Relaxed structures: YTaO4

A uniaxial stress strained YTaO4 along [100]. Positive strain is tensile. The atoms and the rest of the lattice relaxed, so that the only stress is the imposed one.

YTaO4 (C2/c), relaxed in PBE0:
{"group": "C2/c", "cell": {"a": 6.969, "b": 10.955, "c": 5.049, "beta": 130.48}, "sites": [["O", "8f", 0.1569, 0.291, 0.1602], ["O", "8f", 0.2416, 0.4687, 0.7134], ["Ta", "4e", 0, 0.3993, 0.25], ["Y", "4e", 0, 0.1322, 0.75]]}

YTaO4 (C2/c), +1% uniaxial strain along [100], relaxed in HSE06:
{"group": "C2/c", "cell": {"a": 7.036, "b": 10.94, "c": 5.062, "beta": 130.94}, "sites": [["O", "8f", 0.1576, 0.2909, 0.1611], ["O", "8f", 0.2419, 0.4688, 0.7116], ["Ta", "4e", 0, 0.3979, 0.25], ["Y", "4e", 0, 0.1318, 0.75]]}

YTaO4 (C2/c), +1% uniaxial strain along [100], relaxed in PBEsol:
{"group": "C2/c", "cell": {"a": 7.008, "b": 10.879, "c": 5.052, "beta": 130.98}, "sites": [["O", "8f", 0.1588, 0.2891, 0.1616], ["O", "8f", 0.243, 0.4695, 0.7137], ["Ta", "4e", 0, 0.3977, 0.25], ["Y", "4e", 0, 0.1315, 0.75]]}

YTaO4 (C2/c), +1% uniaxial strain along [100], relaxed in r2SCAN:
{"group": "C2/c", "cell": {"a": 7.059, "b": 10.949, "c": 5.074, "beta": 131.15}, "sites": [["O", "8f", 0.1585, 0.29, 0.1619], ["O", "8f", 0.243, 0.4687, 0.7095], ["Ta", "4e", 0, 0.3964, 0.25], ["Y", "4e", 0, 0.131, 0.75]]}

YTaO4 (C2/c), +1% uniaxial strain along [100], relaxed in r2SCAN+SOC:
{"group": "C2/c", "cell": {"a": 7.058, "b": 10.949, "c": 5.073, "beta": 131.16}, "sites": [["O", "8f", 0.1585, 0.2901, 0.1618], ["O", "8f", 0.243, 0.4686, 0.7092], ["Ta", "4e", 0, 0.3963, 0.25], ["Y", "4e", 0, 0.131, 0.75]]}

YTaO4 (C2/c), +1% uniaxial strain along [100], relaxed in PBE0:
{"group": "C2/c", "cell": {"a": 7.038, "b": 10.936, "c": 5.063, "beta": 130.97}, "sites": [["O", "8f", 0.1578, 0.2907, 0.1613], ["O", "8f", 0.2419, 0.4688, 0.7114], ["Ta", "4e", 0, 0.3977, 0.25], ["Y", "4e", 0, 0.1317, 0.75]]}

YTaO4 (C2/c), +2% uniaxial strain along [100], relaxed in HSE06:
{"group": "C2/c", "cell": {"a": 7.105, "b": 10.922, "c": 5.077, "beta": 131.46}, "sites": [["O", "8f", 0.1584, 0.2905, 0.162], ["O", "8f", 0.2425, 0.4689, 0.709], ["Ta", "4e", 0, 0.396, 0.25], ["Y", "4e", 0, 0.1312, 0.75]]}

YTaO4 (C2/c), +2% uniaxial strain along [100], relaxed in PBEsol:
{"group": "C2/c", "cell": {"a": 7.078, "b": 10.86, "c": 5.067, "beta": 131.5}, "sites": [["O", "8f", 0.16, 0.2888, 0.163], ["O", "8f", 0.2434, 0.4697, 0.7111], ["Ta", "4e", 0, 0.3958, 0.25], ["Y", "4e", 0, 0.131, 0.75]]}

YTaO4 (C2/c), +2% uniaxial strain along [100], relaxed in r2SCAN:
{"group": "C2/c", "cell": {"a": 7.129, "b": 10.934, "c": 5.091, "beta": 131.71}, "sites": [["O", "8f", 0.1597, 0.2896, 0.1631], ["O", "8f", 0.2438, 0.4688, 0.7062], ["Ta", "4e", 0, 0.3942, 0.25], ["Y", "4e", 0, 0.1303, 0.75]]}

YTaO4 (C2/c), +2% uniaxial strain along [100], relaxed in r2SCAN+SOC:
{"group": "C2/c", "cell": {"a": 7.128, "b": 10.935, "c": 5.091, "beta": 131.72}, "sites": [["O", "8f", 0.1598, 0.2896, 0.1631], ["O", "8f", 0.2438, 0.4687, 0.7058], ["Ta", "4e", 0, 0.3941, 0.25], ["Y", "4e", 0, 0.1303, 0.75]]}

YTaO4 (C2/c), +2% uniaxial strain along [100], relaxed in PBE0:
{"group": "C2/c", "cell": {"a": 7.108, "b": 10.919, "c": 5.078, "beta": 131.49}, "sites": [["O", "8f", 0.1587, 0.2903, 0.1623], ["O", "8f", 0.2426, 0.4689, 0.7087], ["Ta", "4e", 0, 0.3957, 0.25], ["Y", "4e", 0, 0.1311, 0.75]]}

YTaO4 (C2/c), +3% uniaxial strain along [100], relaxed in HSE06:
{"group": "C2/c", "cell": {"a": 7.175, "b": 10.908, "c": 5.097, "beta": 132.04}, "sites": [["O", "8f", 0.1596, 0.2899, 0.1631], ["O", "8f", 0.2435, 0.4689, 0.7051], ["Ta", "4e", 0, 0.3935, 0.25], ["Y", "4e", 0, 0.1304, 0.75]]}

YTaO4 (C2/c), +3% uniaxial strain along [100], relaxed in PBEsol:
{"group": "C2/c", "cell": {"a": 7.147, "b": 10.841, "c": 5.084, "beta": 132.06}, "sites": [["O", "8f", 0.1615, 0.2883, 0.1646], ["O", "8f", 0.2441, 0.4699, 0.7077], ["Ta", "4e", 0, 0.3934, 0.25], ["Y", "4e", 0, 0.1303, 0.75]]}

YTaO4 (C2/c), +3% uniaxial strain along [100], relaxed in r2SCAN:
{"group": "C2/c", "cell": {"a": 7.199, "b": 10.921, "c": 5.112, "beta": 132.33}, "sites": [["O", "8f", 0.1613, 0.2889, 0.1645], ["O", "8f", 0.2448, 0.4688, 0.7018], ["Ta", "4e", 0, 0.3914, 0.25], ["Y", "4e", 0, 0.1295, 0.75]]}

YTaO4 (C2/c), +3% uniaxial strain along [100], relaxed in r2SCAN+SOC:
{"group": "C2/c", "cell": {"a": 7.198, "b": 10.924, "c": 5.112, "beta": 132.36}, "sites": [["O", "8f", 0.1615, 0.2889, 0.1646], ["O", "8f", 0.2449, 0.4687, 0.7012], ["Ta", "4e", 0, 0.3911, 0.25], ["Y", "4e", 0, 0.1294, 0.75]]}

YTaO4 (C2/c), +3% uniaxial strain along [100], relaxed in PBE0:
{"group": "C2/c", "cell": {"a": 7.178, "b": 10.904, "c": 5.098, "beta": 132.07}, "sites": [["O", "8f", 0.1598, 0.2897, 0.1634], ["O", "8f", 0.2436, 0.469, 0.7048], ["Ta", "4e", 0, 0.3932, 0.25], ["Y", "4e", 0, 0.1303, 0.75]]}

YTaO4 (C2/c), +3% uniaxial strain along [100], other dimensions held, relaxed in HSE06:
{"group": "C2/c", "cell": {"a": 7.175, "b": 10.958, "c": 5.113, "beta": 131.3}, "sites": [["O", "8f", 0.1565, 0.2913, 0.1597], ["O", "8f", 0.2423, 0.4683, 0.7054], ["Ta", "4e", 0, 0.3958, 0.25], ["Y", "4e", 0, 0.1311, 0.75]]}

YTaO4 (C2/c), +3% uniaxial strain along [100], other dimensions held, relaxed in PBEsol:
{"group": "C2/c", "cell": {"a": 7.147, "b": 10.9, "c": 5.104, "beta": 131.34}, "sites": [["O", "8f", 0.1578, 0.2898, 0.1603], ["O", "8f", 0.2432, 0.469, 0.7079], ["Ta", "4e", 0, 0.3958, 0.25], ["Y", "4e", 0, 0.1309, 0.75]]}

YTaO4 (C2/c), +3% uniaxial strain along [100], other dimensions held, relaxed in r2SCAN:
{"group": "C2/c", "cell": {"a": 7.198, "b": 10.967, "c": 5.124, "beta": 131.48}, "sites": [["O", "8f", 0.1575, 0.2904, 0.1604], ["O", "8f", 0.2435, 0.4681, 0.7028], ["Ta", "4e", 0, 0.3942, 0.25], ["Y", "4e", 0, 0.1302, 0.75]]}

YTaO4 (C2/c), +3% uniaxial strain along [100], other dimensions held, relaxed in r2SCAN+SOC:
{"group": "C2/c", "cell": {"a": 7.198, "b": 10.967, "c": 5.123, "beta": 131.48}, "sites": [["O", "8f", 0.1575, 0.2904, 0.1603], ["O", "8f", 0.2435, 0.468, 0.7024], ["Ta", "4e", 0, 0.3941, 0.25], ["Y", "4e", 0, 0.1302, 0.75]]}

YTaO4 (C2/c), +3% uniaxial strain along [100], other dimensions held, relaxed in PBE0:
{"group": "C2/c", "cell": {"a": 7.178, "b": 10.955, "c": 5.114, "beta": 131.32}, "sites": [["O", "8f", 0.1566, 0.2911, 0.1599], ["O", "8f", 0.2424, 0.4683, 0.7052], ["Ta", "4e", 0, 0.3956, 0.25], ["Y", "4e", 0, 0.131, 0.75]]}
